Relaxed structures: CdBiSb

Films of CdBiSb with (11-20) faces were cut to different thicknesses. Each has the bulk's composition, and bare surfaces. The in-plane lattice was held at the bulk's, and all atoms relaxed.

The (11-20) surface of CdBiSb (P3m1), 6.4 Å film, relaxed in PBEsol:
9
Lattice="5.391 0 0 0 7.42 0 0 0 17.2591" pbc="T T F"
Sb 1.548 6.128 6.245
Cd 5.237 3.849 6.52
Bi 3.759 1.22 7.002
Sb 1.697 2.514 8.63
Bi 3.088 5.166 8.63
Cd 0.341 7.025 8.63
Bi 3.759 1.22 10.257
Cd 5.237 3.849 10.739
Sb 1.548 6.128 11.014

The (11-20) surface of CdBiSb (P3m1), 8.5 Å film, relaxed in PBEsol:
12
Lattice="5.391 0 0 0 7.42 0 0 0 19.3886" pbc="T T F"
Sb 1.802 5.847 6.206
Bi 3.179 1.526 6.5
Cd 0.068 3.541 6.481
Cd 0.065 0.105 7.677
Bi 3.437 4.975 8.469
Sb 1.737 2.555 8.896
Sb 1.737 6.265 10.492
Bi 3.437 1.265 10.92
Cd 0.065 3.815 11.712
Bi 3.179 5.236 12.889
Cd 0.068 7.251 12.907
Sb 1.802 2.137 13.182

The (11-20) surface of CdBiSb (P3m1), 10.6 Å film, relaxed in PBEsol:
15
Lattice="5.391 0 0 0 7.42 0 0 0 21.5181" pbc="T T F"
Sb 2.053 5.994 6.271
Bi 3.45 1.356 6.367
Cd 5.321 3.955 6.93
Cd 0.097 7.345 7.933
Sb 1.892 2.325 8.67
Bi 3.153 5.075 8.835
Bi 3.616 1.033 10.759
Cd 5.35 3.566 10.759
Sb 0.994 6.37 10.759
Bi 3.153 5.075 12.683
Sb 1.892 2.325 12.848
Cd 0.097 7.345 13.585
Cd 5.321 3.955 14.588
Bi 3.45 1.356 15.151
Sb 2.053 5.994 15.247

The (11-20) surface of CdBiSb (P3m1), 12.8 Å film, relaxed in PBEsol:
18
Lattice="5.391 0 0 0 7.42 0 0 0 23.6476" pbc="T T F"
Sb 1.635 6.191 6.384
Bi 3.58 1.206 6.567
Cd 5.379 3.771 6.665
Cd 0.036 7.34 8.482
Sb 1.795 2.373 8.597
Bi 3.262 5.03 8.561
Cd 5.378 3.739 10.624
Bi 3.56 1.204 10.799
Sb 1.589 6.247 10.833
Sb 1.589 2.537 12.814
Bi 3.56 4.914 12.849
Cd 5.378 0.029 13.023
Bi 3.262 1.32 15.087
Sb 1.795 6.083 15.05
Cd 0.036 3.63 15.166
Cd 5.379 0.061 16.983
Bi 3.58 4.916 17.081
Sb 1.635 2.481 17.264
